Relaxed structures: BN

Hydrostatic pressure was applied to BN. The atoms and the lattice relaxed at each pressure.

BN (F-43m), at 5 GPa, relaxed in PBEsol (VASP):
{"group": "F-43m", "cell": {"a": 3.593}, "sites": [["B", "4a", 0, 0, 0], ["N", "4d", 0.25, 0.25, 0.75]]}

BN (F-43m), at 10 GPa, relaxed in PBEsol (VASP):
{"group": "F-43m", "cell": {"a": 3.578}, "sites": [["B", "4a", 0, 0, 0], ["N", "4d", 0.25, 0.25, 0.75]]}

BN (F-43m), at 20 GPa, relaxed in PBEsol (VASP):
{"group": "F-43m", "cell": {"a": 3.551}, "sites": [["B", "4a", 0, 0, 0], ["N", "4d", 0.25, 0.25, 0.75]]}

BN (F-43m), at 20 GPa, relaxed in PBE (Quantum ESPRESSO):
{"group": "F-43m", "cell": {"a": 3.565}, "sites": [["B", "4a", 0, 0, 0], ["N", "4d", 0.25, 0.25, 0.75]]}
